Relaxed structures: HfCoGe

Films of HfCoGe with (100) faces were cut to different thicknesses. Each has the bulk's composition, and bare surfaces. The in-plane lattice was held at the bulk's, and all atoms relaxed.

The (100) surface of HfCoGe (Pnma), 6.4 Å film, relaxed in r2SCAN:
12
Lattice="3.8907 0 0 0 7.1389 0 0 0 19.107" pbc="T T F"
Ge 0.973 3.105 6.459
Co 2.918 3.92 7.329
Hf 2.918 1.491 7.795
Hf 0.973 5.524 7.99
Co 0.973 3.083 8.982
Ge 0.973 0.724 9.493
Ge 2.918 4.294 9.614
Co 2.918 6.653 10.125
Hf 2.918 1.955 11.117
Hf 0.973 5.06 11.312
Co 0.973 0.35 11.778
Ge 2.918 6.674 12.647

The (100) surface of HfCoGe (Pnma), 6.4 Å film, relaxed in PBEsol:
12
Lattice="3.872 0 0 0 7.1142 0 0 0 19.107" pbc="T T F"
Ge 0.968 3.079 6.471
Co 2.904 3.914 7.338
Hf 2.904 1.477 7.804
Hf 0.968 5.518 7.996
Co 0.968 3.071 8.988
Ge 0.968 0.727 9.492
Ge 2.904 4.285 9.615
Co 2.904 6.628 10.119
Hf 2.904 1.961 11.111
Hf 0.968 5.034 11.303
Co 0.968 0.357 11.769
Ge 2.904 6.636 12.635

The (100) surface of HfCoGe (Pnma), 9.6 Å film, relaxed in r2SCAN:
18
Lattice="3.8907 0 0 0 7.1389 0 0 0 22.312" pbc="T T F"
Ge 0.973 3.077 6.463
Co 2.918 3.933 7.274
Hf 2.918 1.449 7.806
Hf 0.973 5.573 7.912
Co 0.973 3.112 8.963
Ge 2.918 4.372 9.497
Ge 0.973 0.709 9.577
Co 2.918 6.659 10.27
Hf 2.918 2.072 11.036
Hf 0.973 5.067 11.276
Co 0.973 0.48 12.042
Ge 2.918 6.43 12.735
Ge 0.973 2.767 12.815
Co 2.918 4.027 13.349
Hf 2.918 1.565 14.4
Hf 0.973 5.69 14.507
Co 0.973 3.206 15.038
Ge 2.918 4.062 15.849

The (100) surface of HfCoGe (Pnma), 9.6 Å film, relaxed in PBEsol:
18
Lattice="3.872 0 0 0 7.1142 0 0 0 22.312" pbc="T T F"
Ge 0.968 3.055 6.475
Co 2.904 3.927 7.291
Hf 2.904 1.447 7.837
Hf 0.968 5.57 7.936
Co 0.968 3.091 8.965
Ge 2.904 4.354 9.512
Ge 0.968 0.716 9.602
Co 2.904 6.638 10.26
Hf 2.904 2.079 11.041
Hf 0.968 5.035 11.271
Co 0.968 0.477 12.052
Ge 2.904 6.398 12.71
Ge 0.968 2.76 12.8
Co 2.904 4.023 13.347
Hf 2.904 1.544 14.376
Hf 0.968 5.667 14.475
Co 0.968 3.187 15.021
Ge 2.904 4.059 15.837

The (100) surface of HfCoGe (Pnma), 12.8 Å film, relaxed in r2SCAN:
24
Lattice="3.8907 0 0 0 7.1389 0 0 0 25.5171" pbc="T T F"
Ge 0.973 3.072 6.443
Co 2.918 3.928 7.256
Hf 2.918 1.447 7.806
Hf 0.973 5.575 7.896
Co 0.973 3.093 8.939
Ge 2.918 4.356 9.477
Ge 0.973 0.712 9.582
Co 2.918 6.646 10.252
Hf 2.918 2.09 11.058
Hf 0.973 5.033 11.233
Co 0.973 0.488 12.053
Ge 2.918 6.393 12.634
Ge 0.973 2.824 12.883
Co 2.918 4.057 13.464
Hf 2.918 1.464 14.284
Hf 0.973 5.659 14.459
Co 0.973 3.076 15.265
Ge 2.918 4.281 15.935
Ge 0.973 0.787 16.04
Co 2.918 6.663 16.579
Hf 2.918 2.005 17.621
Hf 0.973 5.016 17.711
Co 0.973 0.359 18.261
Ge 2.918 6.641 19.074

The (100) surface of HfCoGe (Pnma), 12.8 Å film, relaxed in PBEsol:
24
Lattice="3.872 0 0 0 7.1142 0 0 0 25.5171" pbc="T T F"
Ge 0.968 3.058 6.462
Co 2.904 3.924 7.279
Hf 2.904 1.451 7.852
Hf 0.968 5.574 7.94
Co 0.968 3.073 8.95
Ge 2.904 4.335 9.503
Ge 0.968 0.721 9.619
Co 2.904 6.622 10.239
Hf 2.904 2.094 11.08
Hf 0.968 4.992 11.245
Co 0.968 0.482 12.061
Ge 2.904 6.36 12.622
Ge 0.968 2.803 12.895
Co 2.904 4.039 13.456
Hf 2.904 1.435 14.272
Hf 0.968 5.651 14.437
Co 0.968 3.065 15.278
Ge 2.904 4.278 15.898
Ge 0.968 0.778 16.014
Co 2.904 6.63 16.567
Hf 2.904 2.017 17.577
Hf 0.968 5.008 17.665
Co 0.968 0.367 18.238
Ge 2.904 6.615 19.055

The (100) surface of HfCoGe (Pnma), 16.0 Å film, relaxed in r2SCAN:
30
Lattice="3.8907 0 0 0 7.1389 0 0 0 28.7221" pbc="T T F"
Ge 0.973 3.087 6.426
Co 2.918 3.938 7.242
Hf 2.918 1.463 7.8
Hf 0.973 5.583 7.889
Co 0.973 3.106 8.922
Ge 2.918 4.36 9.467
Ge 0.973 0.726 9.571
Co 2.918 6.656 10.227
Hf 2.918 2.097 11.057
Hf 0.973 5.03 11.224
Co 0.973 0.499 12.021
Ge 2.918 6.406 12.614
Ge 0.973 2.812 12.892
Co 2.918 4.063 13.446
Hf 2.918 1.433 14.306
Hf 0.973 5.706 14.416
Co 0.973 3.076 15.276
Ge 2.918 4.327 15.83
Ge 0.973 0.733 16.109
Co 2.918 6.64 16.701
Hf 2.918 2.109 17.499
Hf 0.973 5.042 17.665
Co 0.973 0.483 18.496
Ge 2.918 6.413 19.151
Ge 0.973 2.779 19.255
Co 2.918 4.033 19.8
Hf 2.918 1.556 20.833
Hf 0.973 5.676 20.923
Co 0.973 3.2 21.481
Ge 2.918 4.052 22.297

The (100) surface of HfCoGe (Pnma), 16.0 Å film, relaxed in PBEsol:
30
Lattice="3.872 0 0 0 7.1142 0 0 0 28.7221" pbc="T T F"
Ge 0.968 3.069 6.462
Co 2.904 3.933 7.28
Hf 2.904 1.463 7.853
Hf 0.968 5.582 7.942
Co 0.968 3.086 8.951
Ge 2.904 4.343 9.505
Ge 0.968 0.733 9.617
Co 2.904 6.634 10.23
Hf 2.904 2.101 11.085
Hf 0.968 4.992 11.25
Co 0.968 0.492 12.047
Ge 2.904 6.374 12.615
Ge 0.968 2.792 12.909
Co 2.904 4.047 13.439
Hf 2.904 1.414 14.306
Hf 0.968 5.7 14.416
Co 0.968 3.067 15.283
Ge 2.904 4.322 15.813
Ge 0.968 0.74 16.107
Co 2.904 6.623 16.675
Hf 2.904 2.123 17.472
Hf 0.968 5.013 17.637
Co 0.968 0.481 18.492
Ge 2.904 6.381 19.105
Ge 0.968 2.772 19.217
Co 2.904 4.028 19.771
Hf 2.904 1.532 20.78
Hf 0.968 5.651 20.869
Co 0.968 3.181 21.442
Ge 2.904 4.045 22.261
